Relaxed structures: NaBaAgSnSe4

In NaBaAgSnSe4, one Na atom in 4 was replaced by Ca, Sr or Pb. All runs used one cell of 32 atoms, in which the atoms and the lattice relaxed.

NaBaAgSnSe4 (I-4), relaxed in PBEsol:
{"group": "I-4", "cell": {"a": 7.404, "c": 8.212}, "sites": [["Ag", "2b", 0, 0, 0.5], ["Ba", "2d", 0, 0.5, 0.75], ["Na", "2a", 0, 0, 0], ["Se", "8g", 0.1898, 0.7119, 0.4237], ["Sn", "2c", 0, 0.5, 0.25]]}

Ca substituting for Na in NaBaAgSnSe4 (I-4), 1 in 4, relaxed in r2SCAN:
{"group": "I-4", "cell": {"a": 10.6, "c": 16.801}, "sites": [["Ag", "4e", 0, 0, 0.2457], ["Ag", "4f", 0, 0.5, 0.0125], ["Ba", "8g", 0.2446, 0.7541, 0.6271], ["Ca", "2a", 0, 0, 0], ["Na", "2b", 0, 0, 0.5], ["Na", "2c", 0, 0.5, 0.25], ["Na", "2d", 0, 0.5, 0.75], ["Se", "8g", 0.0463, 0.2407, 0.2082], ["Se", "8g", 0.0484, 0.7404, 0.4624], ["Se", "8g", 0.0508, 0.744, 0.9612], ["Se", "8g", 0.0521, 0.2412, 0.7117], ["Sn", "8g", 0.2474, 0.749, 0.375]]}

Ca substituting for Na in NaBaAgSnSe4 (I-4), 1 in 4, relaxed in PBEsol:
{"group": "I-4", "cell": {"a": 10.51, "c": 16.399}, "sites": [["Ag", "4e", 0, 0, 0.2432], ["Ag", "4f", 0, 0.5, 0.0119], ["Ba", "8g", 0.2453, 0.754, 0.6268], ["Ca", "2a", 0, 0, 0], ["Na", "2b", 0, 0, 0.5], ["Na", "2c", 0, 0.5, 0.25], ["Na", "2d", 0, 0.5, 0.75], ["Se", "8g", 0.0441, 0.2383, 0.2094], ["Se", "8g", 0.0459, 0.7385, 0.4642], ["Se", "8g", 0.0484, 0.7415, 0.9634], ["Se", "8g", 0.0494, 0.2384, 0.7137], ["Sn", "8g", 0.2475, 0.7498, 0.3753]]}

Sr substituting for Na in NaBaAgSnSe4 (I-4), 1 in 4, relaxed in r2SCAN:
32
Lattice="7.5865 -7.6701 0 7.3463 7.4308 0 -7.4664 0.1197 8.3792" pbc="T T T"
Na 7.453 -0.115 0.132
Ag 3.66 3.721 0.062
Ag 3.78 -3.83 0.221
Se 8.978 -5.377 0.658
Se 5.928 5.148 0.658
Se 5.934 -2.413 0.775
Se 8.972 2.184 0.775
Sn 7.464 -3.935 2.126
Ba 11.213 -0.159 2.132
Ba 3.692 -0.07 2.132
Sn 7.442 3.706 2.126
Se 8.882 -2.364 3.546
Se 6.024 2.135 3.546
Se 6.038 -5.427 3.603
Se 1.522 -2.233 3.603
Ag 7.453 -0.115 3.786
Na 3.66 3.721 3.921
Ag -0.013 0.005 4.233
Na 3.78 -3.83 4.449
Se -2.165 -1.428 4.777
Se 2.139 1.438 4.777
Se 2.099 -6.18 5.077
Se 5.46 -1.48 5.077
Ba -0.043 -3.54 6.319
Sn -3.676 0.05 6.309
Sn 3.649 -0.04 6.309
Ba 0.016 3.55 6.319
Sr 7.453 -0.115 7.296
Se -5.077 -1.561 7.793
Se 5.051 1.571 7.793
Se 2.305 -1.627 7.852
Se -2.331 1.638 7.852

Sr substituting for Na in NaBaAgSnSe4 (I-4), 1 in 4, relaxed in PBEsol:
32
Lattice="7.5099 -7.6294 0 7.2421 7.3616 0 -7.376 0.1339 8.1893" pbc="T T T"
Na 7.363 -0.129 0.064
Ag 3.608 3.686 0.056
Ag 3.742 -3.81 0.179
Se 8.93 -5.351 0.628
Se 5.796 5.093 0.628
Se 5.832 -2.397 0.749
Se 8.893 2.139 0.749
Sn 7.374 -3.93 2.088
Ba 11.054 -0.163 2.109
Ba 3.672 -0.095 2.109
Sn 7.351 3.672 2.088
Se 8.765 -2.326 3.514
Se 5.96 2.068 3.514
Se 5.98 -5.451 3.575
Se 1.503 -2.168 3.575
Na 3.608 3.686 3.568
Ag 7.363 -0.129 3.663
Ag -0.013 0.005 4.178
Na 3.742 -3.81 4.372
Se -2.12 -1.44 4.649
Se 2.094 1.451 4.649
Se 2.066 -6.148 4.936
Se 5.417 -1.471 4.936
Ba -0.051 -3.523 6.193
Sn -3.637 0.037 6.174
Sn 3.611 -0.027 6.174
Ba 0.025 3.533 6.193
Sr 7.363 -0.129 7.109
Se 2.292 -1.657 7.7
Se -5.043 -1.559 7.678
Se 5.017 1.57 7.678
Se -2.319 1.667 7.7

Pb substituting for Na in NaBaAgSnSe4 (I-4), 1 in 4, relaxed in r2SCAN:
32
Lattice="7.4185 -7.504 0 7.5087 7.5943 0 -7.4636 -0.0452 8.3697" pbc="T T T"
Ag 3.703 -3.754 0.228
Se 9.027 -5.032 0.64
Se 5.857 -2.28 0.555
Se 9.058 2.366 0.555
Se 5.888 5.118 0.64
Pb -0.006 -0.002 0.931
Sn 7.41 -3.647 2.065
Ba 3.826 0.016 2.105
Ba 11.09 0.07 2.105
Sn 7.506 3.733 2.065
Se 5.995 -5.226 3.485
Se 1.412 -2.283 3.485
Se 8.854 -2.128 3.506
Se 6.062 2.214 3.506
Na 3.748 3.795 3.965
Ag -0.006 -0.002 4.106
Ag 7.458 0.043 4.241
Na 3.703 -3.754 4.374
Se 2.126 -6.08 4.804
Se -2.186 -1.447 4.78
Se 5.28 -1.428 4.804
Se 2.174 1.443 4.78
Ba -0.051 -3.84 6.242
Ba 0.039 3.836 6.242
Sn -3.774 -0.036 6.265
Sn 3.762 0.032 6.265
Se 2.3 -1.583 7.647
Se -2.312 1.579 7.647
Se -5.311 -1.453 7.833
Se 5.299 1.449 7.833
Ag 3.703 -3.754 8.044
Na -0.006 -0.002 8.094

Pb substituting for Na in NaBaAgSnSe4 (I-4), 1 in 4, relaxed in PBEsol:
32
Lattice="7.3562 -7.4277 0 7.4486 7.5201 0 -7.4024 -0.0462 8.1859" pbc="T T T"
Ag 3.672 -3.716 0.187
Se 5.778 -2.245 0.498
Se 9.015 2.334 0.498
Se 8.981 -5.006 0.596
Se 5.812 5.094 0.596
Pb -0.006 -0.002 0.923
Sn 7.345 -3.608 2.012
Sn 7.448 3.696 2.012
Ba 3.801 0.003 2.065
Ba 10.992 0.085 2.065
Se 5.942 -5.21 3.442
Se 1.402 -2.222 3.442
Se 8.785 -2.072 3.459
Se 6.008 2.161 3.459
Na 3.718 3.758 3.825
Ag -0.006 -0.002 3.993
Ag 7.396 0.044 4.13
Na 3.672 -3.716 4.394
Se 2.068 -6.025 4.687
Se -2.132 -1.433 4.663
Se 5.277 -1.407 4.687
Se 2.121 1.429 4.663
Ba -0.06 -3.814 6.107
Sn -3.745 -0.043 6.144
Sn 3.733 0.039 6.144
Ba 0.048 3.81 6.107
Se 2.282 -1.605 7.515
Se -2.294 1.601 7.515
Se -5.254 -1.497 7.703
Na -0.006 -0.002 7.744
Se 5.242 1.493 7.703
Ag 3.672 -3.716 7.92
